Tetragonal Sr4MgZr3O10 from first principles

Sr4MgZr3O10 was derived from Sr4MgTi3O10 (Cm) by relaxing it anew from a structure of space group I-4m2, then replacing Ti by Zr.

Structure relaxed by PBEsol in the program VASP. Relaxed separately: the machine-learned potential CHGNet 0.3.0.

Computing times, on virtual CPUs of a shared server
Method | k-points | One run
PBEsol (VASP) | 7×7×7 | 2.4 min on 12 CPUs
CHGNet 0.3.0 | n/a | under 1 s on 1 CPU
One run is the wall time to compute the 18-atom cell from scratch, at fixed geometry with those k-points, plus any analysis of its bands, orbitals and charges, which differs between methods.

An atom moved by 1.7 Å as the cell relaxed, so its bonds may not be those that it was built with. A machine-learned potential finds that this structure, once disturbed, distorts and gains at least 132 meV per atom.

Tetragonal, I-4m2 (No. 119), with a = 4.105 Å, c = 36.019 Å
O 4f (0, 1/2, 0.1149), 4e (0, 0, 0.1731), 4f (1/2, 0, 0.0000), 4e (0, 0, 0.0575), 4f (1/2, 0, 0.1150)
Mg 2d (1/2, 0, 1/4)
Zr 2a (0, 0, 0), 4e (0, 0, 0.1165)
Sr 4e (0, 0, 0.4439), 4e (0, 0, 0.3354)

Zr has 6 O at 2.04 to 2.12 Å.

Property | PBEsol | CHGNet 0.3.0
Formation energy (eV/atom) | −2.959 | n/a
Volume per atom (Å³) | 16.86 | 17.56

It has no band gap in PBEsol.

At 0 K, CHGNet 0.3.0 finds it unstable, with imaginary vibration at the zone centre (down to 103i cm⁻¹).